Relaxed structures: NO3Br

The amount of S in NO3Br was varied, by putting it in place of one O atom (site 2 of 3) in cells of 40 and 20 atoms. In each cell the atoms and the lattice relaxed.

NO3Br (P212121), relaxed in HSE06+D3 (VASP) (doubtful: two programs disagree under rVV10):
{"group": "P2_12_12_1", "cell": {"a": 4.39, "b": 6.688, "c": 11.514}, "sites": [["Br", "4a", 0.2379, 0.0121, 0.2443], ["N", "4a", 0.188, 0.014, 0.4837], ["O", "4a", 0.0529, 0.0837, 0.3886], ["O", "4a", 0.0547, 0.0725, 0.5729], ["O", "4a", 0.091, 0.0908, 0.9793]]}

NO3Br (P212121), relaxed in rVV10 (our DFT code) (doubtful: two programs disagree under rVV10):
{"group": "P2_12_12_1", "cell": {"a": 4.316, "b": 6.322, "c": 11.559}, "sites": [["Br", "4a", 0.249, 0.0019, 0.245], ["N", "4a", 0.1727, 0.0116, 0.4946], ["O", "4a", 0.0256, 0.0763, 0.4009], ["O", "4a", 0.0258, 0.0747, 0.588], ["O", "4a", 0.0903, 0.0909, 0.9942]]}

NO3Br (P212121), relaxed in r2SCAN+D3(BJ) (our DFT code) (doubtful: two programs disagree under rVV10):
{"group": "P2_12_12_1", "cell": {"a": 4.315, "b": 6.403, "c": 11.509}, "sites": [["Br", "4a", 0.2387, 0.0139, 0.2436], ["N", "4a", 0.176, 0.0132, 0.4842], ["O", "4a", 0.0344, 0.0732, 0.5729], ["O", "4a", 0.0353, 0.0855, 0.3878], ["O", "4a", 0.0965, 0.0926, 0.9805]]}

NO3Br (P212121), relaxed in optPBE-vdW (VASP):
{"group": "P2_12_12_1", "cell": {"a": 4.219, "b": 6.669, "c": 11.65}, "sites": [["Br", "4a", 0.2447, 0.0117, 0.232], ["N", "4a", 0.1795, 0.0131, 0.4771], ["O", "4a", 0.0362, 0.0763, 0.5682], ["O", "4a", 0.0378, 0.0882, 0.3825], ["O", "4a", 0.0914, 0.0972, 0.9742]]}

NO3Br (P212121), relaxed in r2SCAN+D4+SOC (our DFT code):
{"group": "P2_12_12_1", "cell": {"a": 4.304, "b": 6.424, "c": 11.486}, "sites": [["Br", "4a", 0.2398, 0.0137, 0.2412], ["N", "4a", 0.1765, 0.0131, 0.4829], ["O", "4a", 0.0352, 0.073, 0.5723], ["O", "4a", 0.0361, 0.0857, 0.3871], ["O", "4a", 0.096, 0.093, 0.9793]]}

NO3Br (P212121), relaxed in sX-LDA (VASP):
{"group": "P2_12_12_1", "cell": {"a": 4.231, "b": 6.103, "c": 11.232}, "sites": [["Br", "4a", 0.2412, 0.0075, 0.2434], ["N", "4a", 0.1829, 0.014, 0.4854], ["O", "4a", 0.044, 0.0809, 0.3896], ["O", "4a", 0.0441, 0.0765, 0.5762], ["O", "4a", 0.0841, 0.0939, 0.983]]}

S substituting for O (site 2 of 3) in NO3Br (P212121), 8.33% S, relaxed in HSE06+D3 (VASP) (doubtful: two programs disagree under rVV10):
20
Lattice="4.6941 -0.0514 -0.1504 -0.0779 6.5788 -0.0951 -0.404 -0.1763 11.9842" pbc="T T T"
O 2.74 2.673 -0.056
N 3.78 3.261 -0.102
O 2.263 6.01 0.714
O 4.394 3.681 1.058
Br 3.449 3.386 2.623
Br 0.93 0.054 3.028
S 4.343 0.444 4.513
O 2.31 3 4.879
N 2.92 3.244 5.913
O 1.569 6.032 5.878
N 0.575 -0.005 6.045
O 3.951 3.84 6.047
O 2.279 2.716 6.998
O -0.041 0.277 7.088
Br 3.09 3.011 8.65
Br 0.919 6.252 8.991
O 1.801 5.756 10.565
O 4.043 3.398 10.907
N 1.222 6.184 11.719
O 0.282 0.245 11.779

S substituting for O (site 2 of 3) in NO3Br (P212121), 8.33% S, relaxed in rVV10 (our DFT code) (doubtful: two programs disagree under rVV10):
20
Lattice="4.3893 -0.039 -0.0154 -0.0594 6.4948 -0.0625 -0.0407 -0.1092 11.9746" pbc="T T T"
N 3.625 3.222 0.149
O 2.612 2.574 0.238
O 2.268 5.925 0.655
O 4.252 3.769 1.314
Br 0.977 0.174 2.834
Br 3.273 3.488 2.956
S 4.117 0.662 4.529
O 2.151 3.003 5.14
O 1.593 5.85 5.761
N 0.627 0.001 5.929
N 2.822 3.243 6.172
O 3.835 3.894 6.276
O 0.029 0.296 7.014
O 2.243 2.607 7.292
Br 1.123 6.152 8.848
Br 3.175 2.93 8.969
O 2.121 5.664 10.456
O 4.245 3.42 11.111
N 1.567 6.176 11.639
O 0.629 0.377 11.671

S substituting for O (site 2 of 3) in NO3Br (P212121), 8.33% S, relaxed in r2SCAN+D3(BJ) (our DFT code) (doubtful: two programs disagree under rVV10):
20
Lattice="4.6484 -0.0355 -0.0841 -0.0592 6.2305 -0.0691 -0.2306 -0.1186 11.9959" pbc="T T T"
N 3.829 3.116 -0.069
O 2.779 2.557 -0.037
O 2.373 5.739 0.742
O 4.456 3.518 1.137
Br 3.452 3.222 2.678
Br 0.999 0.06 3.046
S 4.298 0.412 4.576
O 2.238 2.838 4.976
N 2.913 3.077 5.965
O 3.975 3.615 6.045
O 1.623 5.731 5.969
N 0.591 -0.003 6.093
O -0.056 0.266 7.12
O 2.279 2.593 7.119
Br 3.21 2.9 8.716
Br 1.032 5.969 9.047
O 2.022 5.529 10.596
O 4.293 3.313 10.979
N 1.452 5.951 11.79
O 0.476 0.324 11.854

S substituting for O (site 2 of 3) in NO3Br (P212121), 8.33% S, relaxed in optPBE-vdW (VASP):
20
Lattice="4.5775 -0.0315 -0.1228 -0.0512 6.4394 -0.1276 -0.3192 -0.2297 12.1615" pbc="T T T"
O 2.737 2.59 -0.09
N 3.791 3.184 -0.119
O 2.326 5.908 0.7
O 4.424 3.613 1.125
Br 3.377 3.314 2.685
Br 0.941 0.048 3.051
S 4.187 0.442 4.595
O 2.135 2.926 4.976
N 2.811 3.165 5.993
O 1.585 5.845 5.962
N 0.549 -0.037 6.149
O 3.873 3.744 6.098
O -0.094 0.258 7.206
O 2.167 2.61 7.157
Br 3.103 2.905 8.799
Br 0.962 6.089 9.074
O 1.929 5.591 10.675
O 4.178 3.298 11.083
N 1.329 6.032 11.883
O 0.338 0.227 11.987

S substituting for O (site 2 of 3) in NO3Br (P212121), 8.33% S, relaxed in r2SCAN+D4+SOC (our DFT code):
20
Lattice="4.6492 -0.0357 -0.0896 -0.06 6.2498 -0.0937 -0.2459 -0.1643 11.9728" pbc="T T T"
O 2.776 2.555 -0.056
N 3.825 3.117 -0.087
O 2.371 5.745 0.723
O 4.453 3.517 1.113
Br 3.449 3.222 2.661
Br 0.991 0.054 3.036
S 4.293 0.405 4.564
O 2.238 2.843 4.938
N 2.908 3.075 5.934
O 1.616 5.732 5.929
O 3.966 3.621 6.021
N 0.585 -0.02 6.081
O -0.06 0.244 7.112
O 2.275 2.575 7.077
Br 3.198 2.874 8.687
Br 1.02 5.949 9.002
O 2.006 5.495 10.555
O 4.27 3.272 10.933
N 1.437 5.915 11.746
O 0.463 0.27 11.835

S substituting for O (site 2 of 3) in NO3Br (P212121), 8.33% S, relaxed in sX-LDA (VASP):
20
Lattice="4.4815 -0.0419 -0.1405 -0.0684 6.1212 -0.1634 -0.3761 -0.295 11.5491" pbc="T T T"
O 2.588 2.471 -0.139
N 3.625 3.044 -0.144
O 2.242 5.545 0.665
O 4.209 3.404 0.994
Br 3.255 3.108 2.539
Br 0.905 -0.012 2.88
S 4.094 0.371 4.344
O 2.152 2.719 4.621
O 1.512 5.496 5.595
N 2.759 2.959 5.652
N 0.524 -0.08 5.829
O 3.776 3.562 5.758
O 2.17 2.437 6.711
O -0.072 0.204 6.873
Br 2.988 2.732 8.353
Br 0.886 5.752 8.571
O 1.798 5.261 10.112
O 3.911 3.08 10.439
N 1.238 5.623 11.247
O 0.291 0.125 11.411

S substituting for O (site 2 of 3) in NO3Br (P212121), 8.33% S, relaxed in LDA (SIESTA) (doubtful):
20
Lattice="4.4542 -0.0452 -0.0869 -0.0725 5.9147 -0.0543 -0.238 -0.0904 11.44" pbc="T T T"
N 3.613 2.957 -0.086
O 2.34 5.482 0.904
O 4.264 3.266 1.021
Br 3.176 3.002 2.747
Br 0.946 0.003 2.827
S 3.991 0.317 4.353
O 2.104 2.698 4.54
N 2.805 2.895 5.636
O 3.928 3.367 5.658
O 1.577 5.422 5.72
N 0.526 -0.009 5.823
O 2.146 2.494 6.698
O -0.105 0.293 6.909
Br 3.142 2.813 8.503
Br 0.974 5.752 8.592
O 2.047 5.335 10.18
O 4.102 3.156 10.3
O 2.258 2.39 11.322
N 1.42 5.696 11.328
O 0.398 0.328 11.367
